Relaxed structures: CdZn2O3

In CdZn2O3, every O atom was replaced by Se or Te. Each began in the structure of CdZn2O3, and the atoms and the lattice relaxed within its symmetry.

CdZn2O3 (P3m1), relaxed in r2SCAN:
{"group": "P3m1", "cell": {"a": 3.324, "c": 16.517}, "sites": [["Cd", "1b", "1/3", "2/3", 0.3431], ["Cd", "1b", "1/3", "2/3", 0.9979], ["O", "1b", "1/3", "2/3", 0.1313], ["O", "1b", "1/3", "2/3", 0.4766], ["O", "1b", "1/3", "2/3", 0.7861], ["O", "1c", "2/3", "1/3", 0.2849], ["O", "1c", "2/3", "1/3", 0.6314], ["O", "1c", "2/3", "1/3", 0.9396], ["Zn", "1b", "1/3", "2/3", 0.6675], ["Zn", "1c", "2/3", "1/3", 0.1674], ["Zn", "1c", "2/3", "1/3", 0.5127], ["Zn", "1c", "2/3", "1/3", 0.8221]]}

CdZn2Se3 (P3m1), relaxed in r2SCAN:
{"group": "P3m1", "cell": {"a": 4.097, "c": 20.384}, "sites": [["Cd", "1b", "1/3", "2/3", 0.3406], ["Cd", "1b", "1/3", "2/3", 0.9996], ["Se", "1b", "1/3", "2/3", 0.1292], ["Se", "1b", "1/3", "2/3", 0.4702], ["Se", "1b", "1/3", "2/3", 0.7883], ["Se", "1c", "2/3", "1/3", 0.2874], ["Se", "1c", "2/3", "1/3", 0.6292], ["Se", "1c", "2/3", "1/3", 0.9464], ["Zn", "1b", "1/3", "2/3", 0.6677], ["Zn", "1c", "2/3", "1/3", 0.1673], ["Zn", "1c", "2/3", "1/3", 0.5086], ["Zn", "1c", "2/3", "1/3", 0.8263]]}

CdZn2Te3 (P3m1), relaxed in r2SCAN:
{"group": "P3m1", "cell": {"a": 4.407, "c": 21.928}, "sites": [["Cd", "1b", "1/3", "2/3", 0], ["Cd", "1b", "1/3", "2/3", 0.3398], ["Te", "1b", "1/3", "2/3", 0.1287], ["Te", "1b", "1/3", "2/3", 0.4685], ["Te", "1b", "1/3", "2/3", 0.7888], ["Te", "1c", "2/3", "1/3", 0.288], ["Te", "1c", "2/3", "1/3", 0.6286], ["Te", "1c", "2/3", "1/3", 0.9482], ["Zn", "1b", "1/3", "2/3", 0.6677], ["Zn", "1c", "2/3", "1/3", 0.1672], ["Zn", "1c", "2/3", "1/3", 0.5074], ["Zn", "1c", "2/3", "1/3", 0.8275]]}
